Computed properties of Ba4AlGa3O10 (Fmm2)

Ba4AlGa3O10 was built from Ca2Al2O5 (Fmmm) by replacing 75% of the Al by Ga in an ordered pattern, then replacing Ca by Ba.

The geometry is from r2SCAN (our DFT code, 500 eV cutoff) under symmetry constraints. Single-point runs followed with the hybrid HSE06 (VASP). Values from PBEsol (our DFT code) follow a separate relaxation.

Computing times, on virtual CPUs of a shared AMD EPYC server
Method | k-points | One run
r2SCAN (our DFT code) | 4×4×4 | 91 s on 1 CPU
PBEsol (our DFT code) | 4×4×4 | 55 s on 1 CPU
r2SCAN+rVV10 (our DFT code) | 4×4×4 | 53 s on 6 CPUs
TASK (VASP) | 4×4×4 | not given
HSE06 (VASP) | 2×2×2 | not given
DD-RSH-CAM (VASP) | 2×2×2 | not given
One run is the wall time to compute the 18-atom cell from scratch, at fixed geometry with those k-points, plus any analysis of its bands, orbitals and charges, which differs between methods. One run of DD-RSH-CAM (VASP) leaves out the run for its permittivity.

A machine-learned potential finds that this structure, once disturbed, distorts and gains at least 78 meV per atom.

The crystal is orthorhombic (Fmm2). Its primitive cell in extended XYZ format, in Å:
18
Lattice="0 4.0416 8.5309 3.8941 0 8.5309 3.8941 4.0416 0" pbc="T T T"
O 1.936 2.021 4.265
O 5.83 6.062 12.796
O 3.942 2.762 8.531
O 3.942 5.321 8.531
O 3.89 4.042 4.325
O 3.89 4.042 12.737
O 1.875 4.042 10.276
O 5.935 4.042 6.909
O 5.935 4.042 10.152
O 1.875 4.042 6.786
Ga 1.943 4.042 12.747
Ga 1.943 4.042 4.315
Ga 2.53 4.042 8.531
Al 5.225 4.042 8.531
Ba 3.877 1.93 10.864
Ba 3.877 6.153 6.198
Ba 3.877 6.153 10.864
Ba 3.877 1.93 6.198

Property | Method and value
Band gap (eV) | r2SCAN gives 1.40, HSE06 gives 2.47, PBEsol gives 0.96
Formation energy (eV/atom) | r2SCAN gives −2.556, PBEsol gives −2.405
Volume per atom (Å³) | r2SCAN gives 14.92, PBEsol gives 14.68
Harmonic-mean electron mass (m_e) | r2SCAN gives 0.252, PBEsol gives 0.220

In r2SCAN the gap is direct; the valence edge is mainly O p; the conduction edge is mainly Ga s and O s. The hybrid DD-RSH-CAM in the program VASP disagrees on the band gap, giving 4.04 eV.

At 0 K, r2SCAN finds it unstable, with imaginary vibration at the zone centre (down to 235i cm⁻¹).